Crystal record: Ta2Al2O2BrCl7 (P1)

Ta2Al2O2BrCl7 was derived from TaGaOCl4 (C2) by replacing 12.5% of the Cl by Br in an ordered pattern, then replacing Ga by Al.

We optimised the atoms and lattice with plane-wave r2SCAN+rVV10 in VASP.

Computing times, on virtual CPUs of a shared Intel Xeon server
Method | k-points | One run
r2SCAN+rVV10 (VASP) | 4×4×4 | 4.4 min on 8 CPUs
One run is the wall time to compute the 14-atom cell from scratch, at fixed geometry with those k-points, plus any analysis of its bands, orbitals and charges, which differs between methods.

An atom moved by 2.3 Å as the cell relaxed, so its bonds may not be those that it was built with. The formation energy's elemental references include the Br2 molecule.

Triclinic, P1 (No. 1), with a = 6.341 Å, b = 7.696 Å, c = 7.988 Å, α = 118.5°, β = 95.7°, γ = 107.6°
O (0.989, 0.325, 0.489), (0.992, 0.836, 0.510)
Br (0.303, 0.574, 0.312)
Cl (0.276, 0.052, 0.305), (0.722, 0.606, 0.700), (0.723, 0.122, 0.697), (0.270, 0.809, 0.839), (0.272, 0.323, 0.831), (0.732, 0.357, 0.163), (0.729, 0.838, 0.161)
Al (0.998, 0.917, 0.999), (0.996, 0.243, 0.993)
Ta (0.999, 0.584, 0.502), (0.999, 0.083, 0.499)

Property | r2SCAN+rVV10
Formation energy (eV/atom) | −1.728
Volume per atom (Å³) | 22.30

It has no band gap in r2SCAN+rVV10.